Relaxed structures: In4AlN4As

A uniaxial stress strained In4AlN4As along [0001]. Positive strain is tensile. Indices refer to the conventional cell of the ordered crystal (R3m). The atoms and the rest of the lattice relaxed, so that the only stress is the imposed one.

In4AlN4As (R3m), -2.4% uniaxial strain along [0001], relaxed in r2SCAN (VASP):
{"group": "R3m", "cell": {"a": 3.577, "c": 44.355}, "sites": [["Al", "3a", 0, 0, 0.0016], ["As", "3a", 0, 0, 0.8469], ["In", "3a", 0, 0, 0.2122], ["In", "3a", 0, 0, 0.3915], ["In", "3a", 0, 0, 0.6088], ["In", "3a", 0, 0, 0.7881], ["N", "3a", 0, 0, 0.0433], ["N", "3a", 0, 0, 0.2598], ["N", "3a", 0, 0, 0.4402], ["N", "3a", 0, 0, 0.6577]]}

In4AlN4As (R3m), -2.4% uniaxial strain along [0001], relaxed in PBEsol (VASP):
{"group": "R3m", "cell": {"a": 3.562, "c": 44.366}, "sites": [["Al", "3a", 0, 0, 0.0014], ["As", "3a", 0, 0, 0.8467], ["In", "3a", 0, 0, 0.2124], ["In", "3a", 0, 0, 0.3914], ["In", "3a", 0, 0, 0.609], ["In", "3a", 0, 0, 0.788], ["N", "3a", 0, 0, 0.0433], ["N", "3a", 0, 0, 0.2599], ["N", "3a", 0, 0, 0.4401], ["N", "3a", 0, 0, 0.6577]]}

In4AlN4As (R3m), -2.4% uniaxial strain along [0001], relaxed in SG4 (VASP):
{"group": "R3m", "cell": {"a": 3.554, "c": 44.412}, "sites": [["Al", "3a", 0, 0, 0.0015], ["As", "3a", 0, 0, 0.8466], ["In", "3a", 0, 0, 0.2126], ["In", "3a", 0, 0, 0.3913], ["In", "3a", 0, 0, 0.6091], ["In", "3a", 0, 0, 0.7879], ["N", "3a", 0, 0, 0.0432], ["N", "3a", 0, 0, 0.26], ["N", "3a", 0, 0, 0.4399], ["N", "3a", 0, 0, 0.6579]]}

In4AlN4As (R3m), -1.2% uniaxial strain along [0001], relaxed in r2SCAN (VASP):
{"group": "R3m", "cell": {"a": 3.565, "c": 44.9}, "sites": [["Al", "3a", 0, 0, 0.0017], ["As", "3a", 0, 0, 0.8469], ["In", "3a", 0, 0, 0.2123], ["In", "3a", 0, 0, 0.3916], ["In", "3a", 0, 0, 0.609], ["In", "3a", 0, 0, 0.7884], ["N", "3a", 0, 0, 0.043], ["N", "3a", 0, 0, 0.2596], ["N", "3a", 0, 0, 0.44], ["N", "3a", 0, 0, 0.6575]]}

In4AlN4As (R3m), -1.2% uniaxial strain along [0001], relaxed in PBEsol (VASP):
{"group": "R3m", "cell": {"a": 3.55, "c": 44.911}, "sites": [["Al", "3a", 0, 0, 0.0015], ["As", "3a", 0, 0, 0.8467], ["In", "3a", 0, 0, 0.2126], ["In", "3a", 0, 0, 0.3916], ["In", "3a", 0, 0, 0.6091], ["In", "3a", 0, 0, 0.7882], ["N", "3a", 0, 0, 0.0431], ["N", "3a", 0, 0, 0.2597], ["N", "3a", 0, 0, 0.4399], ["N", "3a", 0, 0, 0.6575]]}

In4AlN4As (R3m), -1.2% uniaxial strain along [0001], relaxed in SG4 (VASP):
{"group": "R3m", "cell": {"a": 3.542, "c": 44.958}, "sites": [["Al", "3a", 0, 0, 0.0015], ["As", "3a", 0, 0, 0.8466], ["In", "3a", 0, 0, 0.2128], ["In", "3a", 0, 0, 0.3915], ["In", "3a", 0, 0, 0.6093], ["In", "3a", 0, 0, 0.7881], ["N", "3a", 0, 0, 0.043], ["N", "3a", 0, 0, 0.2598], ["N", "3a", 0, 0, 0.4397], ["N", "3a", 0, 0, 0.6577]]}

In4AlN4As (R3m), +1.2% uniaxial strain along [0001], relaxed in r2SCAN (VASP):
{"group": "R3m", "cell": {"a": 3.543, "c": 45.991}, "sites": [["Al", "3a", 0, 0, 0.9982], ["As", "3a", 0, 0, 0.153], ["In", "3a", 0, 0, 0.2113], ["In", "3a", 0, 0, 0.3907], ["In", "3a", 0, 0, 0.6081], ["In", "3a", 0, 0, 0.7873], ["N", "3a", 0, 0, 0.3428], ["N", "3a", 0, 0, 0.5604], ["N", "3a", 0, 0, 0.7407], ["N", "3a", 0, 0, 0.9575]]}

In4AlN4As (R3m), +1.2% uniaxial strain along [0001], relaxed in PBEsol (VASP):
{"group": "R3m", "cell": {"a": 3.521, "c": 46.002}, "sites": [["Al", "3a", 0, 0, 0.9983], ["As", "3a", 0, 0, 0.1534], ["In", "3a", 0, 0, 0.2122], ["In", "3a", 0, 0, 0.3902], ["In", "3a", 0, 0, 0.6084], ["In", "3a", 0, 0, 0.7863], ["N", "3a", 0, 0, 0.3426], ["N", "3a", 0, 0, 0.5609], ["N", "3a", 0, 0, 0.7402], ["N", "3a", 0, 0, 0.9575]]}

In4AlN4As (R3m), +1.2% uniaxial strain along [0001], relaxed in SG4 (VASP):
{"group": "R3m", "cell": {"a": 3.505, "c": 46.05}, "sites": [["Al", "3a", 0, 0, 0.9983], ["As", "3a", 0, 0, 0.1538], ["In", "3a", 0, 0, 0.2124], ["In", "3a", 0, 0, 0.3898], ["In", "3a", 0, 0, 0.6086], ["In", "3a", 0, 0, 0.7859], ["N", "3a", 0, 0, 0.3423], ["N", "3a", 0, 0, 0.5613], ["N", "3a", 0, 0, 0.7399], ["N", "3a", 0, 0, 0.9577]]}

In4AlN4As (R3m), +2.4% uniaxial strain along [0001], relaxed in r2SCAN (VASP):
{"group": "R3m", "cell": {"a": 3.533, "c": 46.536}, "sites": [["Al", "3a", 0, 0, 0.9981], ["As", "3a", 0, 0, 0.1529], ["In", "3a", 0, 0, 0.2114], ["In", "3a", 0, 0, 0.3905], ["In", "3a", 0, 0, 0.6081], ["In", "3a", 0, 0, 0.787], ["N", "3a", 0, 0, 0.3429], ["N", "3a", 0, 0, 0.5607], ["N", "3a", 0, 0, 0.7408], ["N", "3a", 0, 0, 0.9577]]}

In4AlN4As (R3m), +2.4% uniaxial strain along [0001], relaxed in PBEsol (VASP):
{"group": "R3m", "cell": {"a": 3.504, "c": 46.547}, "sites": [["Al", "3a", 0, 0, 0.9983], ["As", "3a", 0, 0, 0.1535], ["In", "3a", 0, 0, 0.2123], ["In", "3a", 0, 0, 0.3898], ["In", "3a", 0, 0, 0.6085], ["In", "3a", 0, 0, 0.7858], ["N", "3a", 0, 0, 0.3426], ["N", "3a", 0, 0, 0.5614], ["N", "3a", 0, 0, 0.74], ["N", "3a", 0, 0, 0.9579]]}

In4AlN4As (R3m), +2.4% uniaxial strain along [0001], relaxed in SG4 (VASP):
{"group": "R3m", "cell": {"a": 3.491, "c": 46.596}, "sites": [["Al", "3a", 0, 0, 0.0018], ["As", "3a", 0, 0, 0.8462], ["In", "3a", 0, 0, 0.2145], ["In", "3a", 0, 0, 0.3914], ["In", "3a", 0, 0, 0.6105], ["In", "3a", 0, 0, 0.7876], ["N", "3a", 0, 0, 0.042], ["N", "3a", 0, 0, 0.2602], ["N", "3a", 0, 0, 0.4384], ["N", "3a", 0, 0, 0.6576]]}

In4AlN4As (R3m), +2.4% uniaxial strain along [0001], other dimensions held, relaxed in r2SCAN (VASP):
{"group": "R3m", "cell": {"a": 3.554, "c": 46.536}, "sites": [["Al", "3a", 0, 0, 0.9981], ["As", "3a", 0, 0, 0.1528], ["In", "3a", 0, 0, 0.2115], ["In", "3a", 0, 0, 0.3905], ["In", "3a", 0, 0, 0.6082], ["In", "3a", 0, 0, 0.787], ["N", "3a", 0, 0, 0.3429], ["N", "3a", 0, 0, 0.5606], ["N", "3a", 0, 0, 0.7407], ["N", "3a", 0, 0, 0.9576]]}

In4AlN4As (R3m), +2.4% uniaxial strain along [0001], other dimensions held, relaxed in PBEsol (VASP):
{"group": "R3m", "cell": {"a": 3.538, "c": 46.547}, "sites": [["Al", "3a", 0, 0, 0.0018], ["As", "3a", 0, 0, 0.8469], ["In", "3a", 0, 0, 0.2142], ["In", "3a", 0, 0, 0.3914], ["In", "3a", 0, 0, 0.6101], ["In", "3a", 0, 0, 0.7873], ["N", "3a", 0, 0, 0.0423], ["N", "3a", 0, 0, 0.2601], ["N", "3a", 0, 0, 0.4387], ["N", "3a", 0, 0, 0.6574]]}

In4AlN4As (R3m), +2.4% uniaxial strain along [0001], other dimensions held, relaxed in SG4 (VASP):
{"group": "R3m", "cell": {"a": 3.528, "c": 46.596}, "sites": [["Al", "3a", 0, 0, 0.0018], ["As", "3a", 0, 0, 0.8467], ["In", "3a", 0, 0, 0.2143], ["In", "3a", 0, 0, 0.3913], ["In", "3a", 0, 0, 0.6102], ["In", "3a", 0, 0, 0.7873], ["N", "3a", 0, 0, 0.0421], ["N", "3a", 0, 0, 0.2602], ["N", "3a", 0, 0, 0.4385], ["N", "3a", 0, 0, 0.6575]]}
